Triclinic MgSiAsP from first principles

This crystal was built from MgSiP2 (I-42d) by making a 1 + 1 superlattice of P and As (001) planes, then rearranging the As and P atoms into a pattern of space group P1.

How was it computed?
We optimised the atoms and lattice with plane-wave HSE06 in VASP. For comparison we relaxed it with r2SCAN (VASP).

Computing times, on virtual CPUs of a shared AMD EPYC server
Method | k-points | One run
HSE06 (VASP) | 3×3×2 | 5.7 min on 4 CPUs
r2SCAN (VASP) | 4×4×3 | 4.7 min on 1 CPU
MGGAC (VASP) | 4×4×3 | 4.1 min on 1 CPU
SCAN (VASP) | 4×4×3 | 3.2 min on 2 CPUs
ωB97X (VASP) | 2×2×2 | 3.2 min on 2 CPUs
G0W0@r2SCAN (VASP) | 2×2×2 | 27 min on 16 CPUs
evGW@r2SCAN (VASP) | 2×2×2 | 11 min on 16 CPUs
One run is the wall time to compute the 16-atom cell from scratch, at fixed geometry with those k-points, plus any analysis of its bands, orbitals and charges, which differs between methods. Semilocal runs correct the energies, forces and stresses of HSE06 (VASP) for a coarse k-mesh, and a single run's time leaves them out.

The formation energy's elemental references include orthorhombic P. The HSE06 k-mesh is coarse, which can put its gap about 0.05 eV off.

What does the calculation predict?
Method | Band gap (eV) | Formation energy (eV/atom) | Volume per atom (Å³)
HSE06 | 1.86 | −0.449 | 21.97
r2SCAN | 1.51 | −0.471 | 22.02

In HSE06 the gap is direct in this ordered cell; the valence edge is mainly As p and P p. evGW@r2SCAN tends to overestimate gaps. The self-consistent evGW@r2SCAN in the program VASP gives a band gap of 1.89 eV. ωB97X typically makes a semiconductor's gap 4.2 eV too wide. The hybrid ωB97X in the program VASP disagrees on the band gap, giving 6.28 eV.

What is known of its stability?
At 0 K, the machine-learned potential SevenNet-0 finds no imaginary vibration in a supercell of 64 atoms. In HSE06 another ordering, of space group Cc, lies 2 meV/atom lower.

Where are the atoms?
The crystal is triclinic (P1). Its primitive cell in extended XYZ format, in Å:
16
Lattice="-2.9289 2.9093 5.2214 2.9 -2.8816 5.1896 5.8304 5.7924 -0.0009" pbc="T T T"
Mg 2.896 5.81 7.711
Mg 2.814 0.025 7.823
Mg 0.04 0.045 0.072
Mg 2.858 2.945 5.213
Si 5.833 2.953 7.78
Si 0.019 2.883 7.791
Si -0.038 5.749 5.214
Si 0.01 0.008 5.257
As 1.456 1.227 3.881
As 4.351 4.174 9.131
As 4.389 4.56 3.898
As 4.555 1.456 6.505
P 1.172 4.341 6.502
P 7.032 4.368 6.511
P 1.421 1.704 9.115
P -1.182 1.461 6.51